Computed properties of ZrTiMoN3 (P3m1)

This crystal was built from ZrTiNbN3 (P3m1; itself made from TiN by substitution) by replacing Nb by Mo.

How was it computed?
Structure relaxed by PBEsol in the program GPAW. Relaxed separately: the machine-learned potential PET-OMat-S and PBE (VASP).

Computing times, on virtual CPUs of a shared server
Method | k-points | One run
PBEsol (GPAW) | 14×14×5 | 2 min on 4 CPUs
PBE (VASP) | 14×14×5 | not given
rSCAN (VASP) | 14×14×5 | not given
PET-OMat-S | n/a | under 1 s on 1 CPU
One run is the wall time to compute the 6-atom cell from scratch, at fixed geometry with those k-points, plus any analysis of its bands, orbitals and charges, which differs between methods.

A machine-learned potential finds that this structure, once disturbed, distorts and gains at least 19 meV per atom. The density of states is a broadened average over interpolated bands, and can be 20% or more from the value at the Fermi level itself.

Where are the atoms?
The crystal is trigonal (P3m1). Its primitive cell in extended XYZ format, in Å:
6
Lattice="3.0678 0 0 -1.5339 2.6568 0 0 0 7.5534" pbc="T T T"
N 0 1.771 6.217
N 0 0 3.722
N 1.534 0.886 1.378
Ti 0 1.771 2.56
Zr 0 0 0.019
Mo 1.534 0.886 4.987

What does the calculation predict?
Property | PBEsol | PET-OMat-S | PBE
Formation energy (eV/atom) | −1.361 | −1.232 | −1.173
Volume per atom (Å³) | 10.26 | 10.58 | 10.60
Bulk modulus (GPa) | n/a | 270 | n/a
Density of states at E_F (states/eV per atom) | 0.51 | n/a | 0.54

It has no band gap in PBEsol, and the states at the Fermi level are mainly Mo d and Ti d.

What is known of its stability?
At 0 K, PET-OMat-S finds it unstable, with imaginary vibration in a supercell of 24 atoms (down to 177i cm⁻¹).